Relaxed structures: NbS2

Sheets with different numbers of (0001) layers were taken from layered NbS2, stacked as in the bulk. Each sheet stands free in vacuum, and its atoms and in-plane lattice relaxed.

A sheet of NbS2 (R3m), 1 layer, relaxed in rev-vdW-DF2 (CP2K):
3
Lattice="3.3406 0 0 -1.6703 2.8931 0 0 0 16.1287" pbc="T T F"
S 0 1.929 6.486
Nb 0 0 8.063
S 0 1.929 9.639

A sheet of NbS2 (R3m), 2 layers, relaxed in rev-vdW-DF2 (CP2K):
6
Lattice="3.3395 0 0 -1.6698 2.8921 0 0 0 22.0071" pbc="T T F"
S 0 1.928 6.391
Nb 0 0 7.969
S 0 1.928 9.545
S 0 0 12.459
Nb 1.67 0.964 14.032
S 0 0 15.615

A sheet of NbS2 (R3m), 3 layers, relaxed in rev-vdW-DF2 (CP2K):
9
Lattice="3.339 0 0 -1.6695 2.8916 0 0 0 27.8856" pbc="T T F"
S 0 1.928 6.3
Nb 0 0 7.879
S 0 1.928 9.455
S 0 0 12.366
Nb 1.669 0.964 13.939
S 0 0 15.52
S 1.669 0.964 18.427
Nb 0 1.928 20
S 1.669 0.964 21.584

A sheet of NbS2 (R3m), 5 layers, relaxed in PBE+D3(BJ) (VASP):
15
Lattice="3.3003 0 0 -1.6502 2.8582 0 0 0 39.6426" pbc="T T F"
S 0 1.905 6.402
Nb 0 0 7.975
S 0 1.905 9.539
S 0 0 12.337
Nb 1.65 0.953 13.9
S 0 0 15.47
S 1.65 0.953 18.256
Nb 0 1.905 19.817
S 1.65 0.953 21.389
S 0 1.905 24.173
Nb 0 0 25.734
S 0 1.905 27.307
S 0 0 30.098
Nb 1.65 0.953 31.659
S 0 0 33.238

A sheet of NbS2 (R3m), 5 layers, relaxed in rev-vdW-DF2 (CP2K):
15
Lattice="3.339 0 0 -1.6695 2.8916 0 0 0 39.6426" pbc="T T F"
S 0 1.928 6.121
Nb 0 0 7.699
S 0 1.928 9.275
S 0 0 12.189
Nb 1.669 0.964 13.763
S 0 0 15.343
S 1.669 0.964 18.246
Nb 0 1.928 19.819
S 1.669 0.964 21.4
S 0 1.928 24.3
Nb 0 0 25.873
S 0 1.928 27.455
S 0 0 30.361
Nb 1.669 0.964 31.934
S 0 0 33.517
